Relaxed structures: AlSb

Films of AlSb with (100) faces were cut to different thicknesses. Each has the bulk's composition, and bare surfaces. The in-plane lattice was held at the bulk's, and all atoms relaxed.

The (100) surface of AlSb (Cmcm), 5.5 Å film, relaxed in PBEsol (Quantum ESPRESSO):
8
Lattice="5.1825 0 0 0 6.3218 0 0 0 15.7313" pbc="T T F"
Sb 1.296 1.828 6.125
Sb 3.887 4.494 6.125
Al 3.887 0.86 6.951
Al 1.296 5.462 6.951
Al 1.296 2.301 8.78
Al 3.887 4.021 8.78
Sb 3.887 1.333 9.606
Sb 1.296 4.988 9.606

The (100) surface of AlSb (Cmcm), 8.2 Å film, relaxed in PBEsol (Quantum ESPRESSO):
12
Lattice="5.1825 0 0 0 6.3218 0 0 0 18.4625" pbc="T T F"
Sb 1.296 1.958 6.331
Sb 3.887 4.364 6.331
Al 3.887 0.807 6.553
Al 1.296 5.515 6.553
Sb 3.887 1.273 9.231
Al 1.296 2.283 9.231
Al 3.887 4.038 9.231
Sb 1.296 5.049 9.231
Al 3.887 0.807 11.909
Al 1.296 5.515 11.909
Sb 1.296 1.958 12.132
Sb 3.887 4.364 12.132

The (100) surface of AlSb (Cmcm), 10.9 Å film, relaxed in PBEsol (Quantum ESPRESSO):
16
Lattice="5.1825 0 0 0 6.3218 0 0 0 21.1938" pbc="T T F"
Sb 1.296 1.917 6.209
Sb 3.887 4.405 6.209
Al 3.887 0.819 6.691
Al 1.296 5.503 6.691
Al 1.296 2.325 8.946
Al 3.887 3.997 8.946
Sb 3.887 1.21 9.372
Sb 1.296 5.112 9.372
Sb 1.296 1.951 11.821
Sb 3.887 4.371 11.821
Al 3.887 0.836 12.247
Al 1.296 5.486 12.247
Al 1.296 2.342 14.502
Al 3.887 3.98 14.502
Sb 3.887 1.244 14.984
Sb 1.296 5.078 14.984
